Computed properties of La3RuAl2O9 (Cmmm)

This crystal was modelled from La3FeAl2O9 (Cmmm; itself made from LaAlO3 by substitution) by replacing Fe by Ru.

How was it computed?
We optimised the atoms and lattice with plane-wave PBEsol in VASP, keeping the symmetry. For comparison we relaxed it with the machine-learned potential MACE-MPA-0.

Computing times, on virtual CPUs of a shared Intel Xeon server
Method | k-points | One run
PBEsol (VASP) | 6×6×8 | 3.3 min on 16 CPUs
r2SCAN+rVV10 (VASP) | 6×6×8 | 11 min on 16 CPUs
HSE06 (VASP) | 4×4×5 | 2 h on 16 CPUs
MACE-MPA-0 | n/a | under 1 s on 1 CPU
One run is the wall time to compute the 15-atom cell from scratch, at fixed geometry with those k-points, plus any analysis of its bands, orbitals and charges, which differs between methods.

A machine-learned potential finds that this structure, once disturbed, distorts and gains at least 12 meV per atom. The density of states is a broadened average over interpolated bands, and can be 20% or more from the value at the Fermi level itself. The spins were started parallel, and another order may lie lower.

Where are the atoms?
The crystal is orthorhombic (Cmmm). Its primitive cell in POSCAR format:
La3RuAl2O9
1.0
-8.1799 2.7032 0
8.1799 2.7032 0
0 0 -3.7873
O Al Ru La
9 2 1 3
Direct
0 0 0.5
0.1707 0.347 0
0.653 0.8293 0
0.3291 0.6709 0.5
0.5 0 0
0 0.5 0
0.6709 0.3291 0.5
0.8293 0.653 0
0.347 0.1707 0
0.33 0.67 0
0.67 0.33 0
0 0 0
0.8317 0.1683 0.5
0.1683 0.8317 0.5
0.5 0.5 0.5

What does the calculation predict?
Formation energy (eV/atom): PBEsol gives −3.003
Spin moment per atom (μB): PBEsol gives 0.03
Volume per atom (Å³): PBEsol gives 11.17, MACE-MPA-0 gives 11.60
Density of states within 0.4 eV of E_F (states/eV per atom): PBEsol gives 0.17

It has no band gap in PBEsol, and the states at the Fermi level are mainly Ru d.

What is known of its stability?
At 0 K, MACE-MPA-0 finds it unstable, with imaginary vibration at the zone centre (down to 83i cm⁻¹).